Relaxed structures: VMoN2

Biaxial strain was applied to VMoN2 in the (0001) plane. Positive strain is tensile. The atoms and the rest of the lattice relaxed, so that the only stress is the imposed one.

VMoN2 (P-3m1), -2.4% biaxial strain in the (0001) plane, relaxed in PBEsol (VASP):
{"group": "P-3m1", "cell": {"a": 2.716, "c": 5.506}, "sites": [["Mo", "1a", 0, 0, 0], ["N", "2d", "1/3", "2/3", 0.7351], ["V", "1b", 0, 0, 0.5]]}

VMoN2 (P-3m1), -1.2% biaxial strain in the (0001) plane, relaxed in PBEsol (VASP):
{"group": "P-3m1", "cell": {"a": 2.749, "c": 5.474}, "sites": [["Mo", "1a", 0, 0, 0], ["N", "2d", "1/3", "2/3", 0.7352], ["V", "1b", 0, 0, 0.5]]}

VMoN2 (P-3m1), +1.2% biaxial strain in the (0001) plane, relaxed in PBEsol (VASP):
{"group": "P-3m1", "cell": {"a": 2.816, "c": 5.413}, "sites": [["Mo", "1a", 0, 0, 0], ["N", "2d", "1/3", "2/3", 0.7354], ["V", "1b", 0, 0, 0.5]]}

VMoN2 (P-3m1), +2.4% biaxial strain in the (0001) plane, relaxed in PBEsol (VASP):
{"group": "P-3m1", "cell": {"a": 2.849, "c": 5.384}, "sites": [["Mo", "1a", 0, 0, 0], ["N", "2d", "1/3", "2/3", 0.7356], ["V", "1b", 0, 0, 0.5]]}

VMoN2 (P-3m1), +2.4% biaxial strain in the (0001) plane, other dimensions held, relaxed in PBEsol (VASP):
{"group": "P-3m1", "cell": {"a": 2.849, "c": 5.443}, "sites": [["Mo", "1a", 0, 0, 0], ["N", "2d", "1/3", "2/3", 0.7359], ["V", "1b", 0, 0, 0.5]]}
